Trigonal Mg3ZnSeTe3 from first principles

Mg3ZnSeTe3 was built from Cd3HgSeTe3 (P3m1; itself made from CdTe by substitution) by replacing Hg by Zn, then replacing Cd by Mg.

Method
r2SCAN: meta-GGA DFT (VASP), gave the structure
HSE06: hybrid DFT (VASP), at the r2SCAN geometry
PBEsol: plane-wave DFT (VASP), relaxed for itself

Computing times, on virtual CPUs of a shared Intel Xeon server
Method | k-points | One run
r2SCAN (VASP) | 9×9×3 | not given
PBEsol (VASP) | 9×9×3 | not given
MS2 (GPAW) | 9×9×3 | 2.9 min on 8 CPUs
HSE06 (VASP) | 5×5×2 | not given
One run is the wall time to compute the 8-atom cell from scratch, at fixed geometry with those k-points, plus any analysis of its bands, orbitals and charges, which differs between methods.

Spin-orbit coupling is left out of the properties listed below, though the crystal holds Te. Optical values are for the mean permittivity over polarisations, from direct transitions, broadened by 0.1 eV or more, and lack excitons, local fields and phonons. They have a k-mesh of their own (14×14×4), which can leave them a few per cent off. For HSE06 they come from the transitions of r2SCAN, all moved by the difference between the direct gaps, which can jump by a few tenths of an eV where that gap changes its k-point or its bands. The onset of absorption is not the band gap. In tests on known crystals, it was typically 23% too low in PBEsol and 8% too low in r2SCAN, but 9% too high with the hybrid HSE06. In tests on transparent crystals, the index at 589 nm was typically 11% too high in PBEsol and 6% too high in r2SCAN, and 3 or 4% off with the hybrid HSE06.

Structure
The crystal is trigonal (P3m1). Its primitive cell in POSCAR format:
Mg3ZnSeTe3
1.0
4.4118 0 0
-2.2059 3.8208 0
0 0 14.4633
Se Mg Te Zn
1 3 3 1
Direct
0 0 0.9426
0.6667 0.3333 0.9912
0.6667 0.3333 0.4994
0 0 0.7649
0.6667 0.3333 0.1857
0 0 0.4287
0.6667 0.3333 0.6928
0 0 0.2448

Zn has 4 Te at 2.66 to 2.69 Å.

Properties
Band gap (eV): r2SCAN gives 2.10, HSE06 gives 2.43, PBEsol gives 1.47
Formation energy (eV/atom): r2SCAN gives −1.014, PBEsol gives −0.793
Volume per atom (Å³): r2SCAN gives 30.48, PBEsol gives 30.12
Onset of strong absorption (10 per μm), in eV: r2SCAN gives 3.39, HSE06 gives 3.68, PBEsol gives 2.93
Reflectance at 589 nm (%): r2SCAN gives 20.4, HSE06 gives 18.4, PBEsol gives 23.8
Refractive index at 589 nm: r2SCAN gives 2.65, HSE06 gives 2.50, PBEsol gives 2.90

In r2SCAN the gap is direct; the valence edge is mainly Te p; the conduction edge is mainly Zn s and Te s.

Stability
At 0 K, the machine-learned potential PET-OMat-S finds no imaginary vibration in a supercell of 32 atoms.